Relaxed structures: PAsO4

Sheets with different numbers of (100) layers were taken from layered PAsO4, stacked as in the bulk. Each sheet stands free in vacuum, and its atoms and in-plane lattice relaxed.

PAsO4 (Pnma), relaxed in r2SCAN+D3(BJ) (VASP):
{"group": "Pnma", "cell": {"a": 8.304, "b": 5.034, "c": 7.116}, "sites": [["As", "4c", 0.2481, 0.25, 0.8002], ["O", "4c", 0.079, 0.75, 0.9155], ["O", "4c", 0.2323, 0.25, 0.0541], ["O", "8d", 0.098, 0.0044, 0.3133], ["P", "4c", 0.0784, 0.25, 0.1816]]}

PAsO4 (Pnma), relaxed in rev-vdW-DF2 (VASP):
{"group": "Pnma", "cell": {"a": 8.308, "b": 5.099, "c": 7.096}, "sites": [["As", "4c", 0.2486, 0.75, 0.2941], ["O", "4c", 0.0835, 0.75, 0.9212], ["O", "4c", 0.2322, 0.25, 0.054], ["O", "8d", 0.0917, 0.0048, 0.3134], ["P", "4c", 0.0745, 0.25, 0.1792]]}

A sheet of PAsO4 (Pnma), 1 layer, unstable to distortion according to a learned potential, relaxed in r2SCAN+D3(BJ) (VASP):
12
Lattice="7.2491 0 0 0 5.072 0 0 0 18.542" pbc="T T F"
O 0.368 1.268 6.779
P 1.269 1.268 7.916
O 2.252 0.044 8.034
O 2.252 2.492 8.034
O 4.115 3.804 9.225
O 0.491 1.268 9.317
As 5.928 1.268 9.278
As 2.304 3.804 9.264
O 5.876 2.58 10.508
O 5.876 5.028 10.508
P 4.894 3.804 10.626
O 3.993 3.804 11.763

A sheet of PAsO4 (Pnma), 1 layer, unstable to distortion according to a learned potential, relaxed in rev-vdW-DF2 (VASP):
12
Lattice="7.1821 0 0 0 5.137 0 0 0 18.542" pbc="T T F"
O 0.253 1.284 6.835
P 1.253 1.284 7.91
O 2.25 0.05 7.962
O 2.25 2.519 7.962
As 2.297 3.853 9.219
O 4.143 3.853 9.17
As 5.888 1.284 9.323
O 0.552 1.284 9.372
O 5.841 2.618 10.58
P 4.844 3.853 10.632
O 5.841 5.087 10.58
O 3.844 3.853 11.707

A sheet of PAsO4 (Pnma), 2 layers, relaxed in r2SCAN+D3(BJ) (VASP):
24
Lattice="7.1474 0 0 0 5.0582 0 0 0 22.6959" pbc="T T F"
O 0.326 1.265 6.723
P 1.221 1.265 7.867
O 2.19 0.032 7.994
O 2.19 2.497 7.994
As 2.161 3.794 9.24
O 0.416 1.265 9.256
As 5.759 1.265 9.269
O 3.975 3.794 9.363
O 5.795 2.569 10.52
O 5.795 5.018 10.52
O 3.031 1.265 10.731
P 4.834 3.794 10.677
P 2.314 1.265 12.019
O 4.116 3.794 11.965
O 1.353 0.04 12.176
O 1.353 2.489 12.176
O 3.172 1.265 13.333
As 1.388 3.794 13.427
O 6.731 3.794 13.44
As 4.986 1.265 13.456
O 4.957 2.561 14.702
O 4.957 5.026 14.702
P 5.926 3.794 14.829
O 6.821 3.794 15.973

A sheet of PAsO4 (Pnma), 2 layers, relaxed in rev-vdW-DF2 (VASP):
24
Lattice="7.1546 0 0 0 5.1149 0 0 0 22.6959" pbc="T T F"
O 0.25 1.279 6.738
P 1.2 1.279 7.856
O 2.186 0.035 7.95
O 2.186 2.522 7.95
As 2.15 3.836 9.224
O 0.434 1.279 9.285
As 5.75 1.279 9.29
O 4.001 3.836 9.348
O 5.809 2.601 10.567
O 5.809 5.071 10.567
O 3.073 1.279 10.71
P 4.833 3.836 10.7
P 2.322 1.279 11.996
O 4.081 3.836 11.986
O 1.346 0.044 12.129
O 1.346 2.514 12.129
O 3.154 1.279 13.348
As 1.405 3.836 13.406
O 6.72 3.836 13.411
As 5.005 1.279 13.472
O 4.969 2.593 14.745
O 4.969 5.08 14.745
P 5.954 3.836 14.84
O 6.905 3.836 15.958
